Relaxed structures from a DFT study of InP (F-43m) with Be on 1.56% of the In sites (3.1×10²⁰ cm⁻³); periodic array of neutral dopants, at the undoped r2SCAN+rVV10 lattice

They can include metastable forms, forms that only their symmetry keeps from distorting, and reference structures, such as a clean host or a free molecule. Many lattices were held, and may come from another functional.

A doped cell (1 Be, 63 In and 64 P atoms), relaxed in r2SCAN on the undoped crystal's lattice:
128
Lattice="0 11.7714 11.7714 11.7714 0 11.7714 11.7714 11.7714 0" pbc="T T T"
Be 0 0 0
In 2.871 2.871 0.027
In 5.886 5.886 0.008
In 8.901 8.901 0.027
P 1.305 1.305 1.305
P 10.466 10.466 1.305
P 4.388 4.388 1.455
P 7.383 7.383 1.455
In 2.871 0.027 2.871
In 0.027 2.871 2.871
In 5.873 2.942 2.942
In 2.942 5.873 2.942
In 8.829 5.898 2.943
In 5.898 8.829 2.943
In 11.744 8.901 2.871
In 8.901 11.744 2.871
P 4.388 1.455 4.388
P 1.455 4.388 4.388
P 7.359 4.412 4.412
P 4.412 7.359 4.412
P 10.317 7.383 4.388
P 7.383 10.317 4.388
P 13.24 10.303 4.402
P 10.303 13.24 4.402
In 5.886 0.008 5.886
In 2.942 2.942 5.873
In 8.829 2.943 5.898
In 0.008 5.886 5.886
In 5.886 5.886 5.886
In 11.763 5.886 5.886
In 2.943 8.829 5.898
In 8.829 8.829 5.873
In 14.708 8.835 5.876
In 5.886 11.763 5.886
In 11.771 11.771 5.874
In 8.835 14.708 5.876
P 7.383 1.455 7.383
P 4.412 4.412 7.359
P 10.317 4.388 7.383
P 1.455 7.383 7.383
P 7.359 7.359 7.359
P 13.244 7.356 7.356
P 4.388 10.317 7.383
P 10.3 10.3 7.354
P 16.187 10.299 7.356
P 7.356 13.244 7.356
P 13.243 13.243 7.354
P 10.299 16.187 7.356
In 5.898 2.943 8.829
In 2.943 5.898 8.829
In 8.829 5.873 8.829
In 14.708 5.876 8.835
In 5.873 8.829 8.829
In 11.77 8.827 8.827
In 17.667 8.835 8.835
In 8.827 11.77 8.827
In 14.716 11.773 8.827
In 5.876 14.708 8.835
In 11.773 14.716 8.827
In 8.835 17.667 8.835
In 8.901 0.027 8.901
In 11.744 2.871 8.901
In 0.027 8.901 8.901
In 2.871 11.744 8.901
P 7.383 4.388 10.317
P 13.24 4.402 10.303
P 4.388 7.383 10.317
P 10.3 7.354 10.3
P 16.187 7.356 10.299
P 7.354 10.3 10.3
P 13.244 10.299 10.299
P 19.141 10.303 10.303
P 4.402 13.24 10.303
P 10.299 13.244 10.299
P 16.189 13.243 10.3
P 7.356 16.187 10.299
P 13.243 16.189 10.3
P 10.303 19.141 10.303
P 10.466 1.305 10.466
P 1.305 10.466 10.466
In 8.901 2.871 11.744
In 2.871 8.901 11.744
In 5.886 5.886 11.763
In 11.771 5.874 11.771
In 8.827 8.827 11.77
In 14.716 8.827 11.773
In 5.874 11.771 11.771
In 11.771 11.771 11.771
In 17.669 11.771 11.771
In 8.827 14.716 11.773
In 14.716 14.716 11.77
In 11.771 17.669 11.771
P 10.303 4.402 13.24
P 7.356 7.356 13.244
P 13.243 7.354 13.243
P 4.402 10.303 13.24
P 10.299 10.299 13.244
P 16.189 10.3 13.243
P 7.354 13.243 13.243
P 13.244 13.244 13.244
P 19.141 13.24 13.24
P 10.3 16.189 13.243
P 16.187 16.187 13.244
P 13.24 19.141 13.24
In 8.835 5.876 14.708
In 5.876 8.835 14.708
In 11.773 8.827 14.716
In 8.827 11.773 14.716
In 14.716 11.77 14.716
In 11.77 14.716 14.716
In 17.667 14.708 14.708
In 14.708 17.667 14.708
P 10.299 7.356 16.187
P 7.356 10.299 16.187
P 13.243 10.3 16.189
P 10.3 13.243 16.189
P 16.187 13.244 16.187
P 13.244 16.187 16.187
P 19.129 16.185 16.185
P 16.185 19.129 16.185
In 8.835 8.835 17.667
In 11.771 11.771 17.669
In 14.708 14.708 17.667
In 17.657 17.657 17.657
P 10.303 10.303 19.141
P 13.24 13.24 19.141
P 16.185 16.185 19.129
P 19.129 19.129 19.129
